Ag2Cr3Se6Te (P-62m)

This crystal was built from Ag2Cr3S6Te (P-62m; itself made from Ag2V3S6Te by substitution) by replacing S by Se.

We optimised the atoms and lattice with plane-wave PBEsol in GPAW, keeping the symmetry. We then ran r2SCAN (VASP) on the result. For comparison we relaxed it with the machine-learned potential MACE-MPA-0.

Computing times, on virtual CPUs of a shared server
Method | k-points | One run
PBEsol (GPAW) | 7×7×4 | 2.2 min on 8 CPUs
r2SCAN (VASP) | 7×7×4 | not given
MACE-MPA-0 | n/a | under 1 s on 1 CPU
One run is the wall time to compute the 12-atom cell from scratch, at fixed geometry with those k-points, plus any analysis of its bands, orbitals and charges, which differs between methods.

A machine-learned potential finds that this structure, once disturbed, distorts and gains at least 50 meV per atom. The density of states is a broadened average over interpolated bands, and can be 20% or more from the value at the Fermi level itself. The spins were started parallel, and another order may lie lower.

Hexagonal, P-62m (No. 189), with a = 5.595 Å, c = 8.422 Å
Se 4h (1/3, 2/3, 0.186), 2e (0, 0, 0.164)
Cr 3f (0, 0.3529, 0)
Ag 2d (1/3, 2/3, 1/2)
Te 1b (0, 0, 1/2)

Formation energy (eV/atom): MACE-MPA-0 gives −0.276
Spin moment per atom (μB): PBEsol gives 0.15, r2SCAN gives 0.60
Volume per atom (Å³): PBEsol gives 19.02, MACE-MPA-0 gives 20.55
Density of states within 0.4 eV of E_F (states/eV per atom): PBEsol gives 0.54, r2SCAN gives 0.39

It has no band gap in PBEsol, and the states at the Fermi level are mainly Cr d.

At 0 K, MACE-MPA-0 finds it unstable, with imaginary vibration at the zone centre (down to 42i cm⁻¹).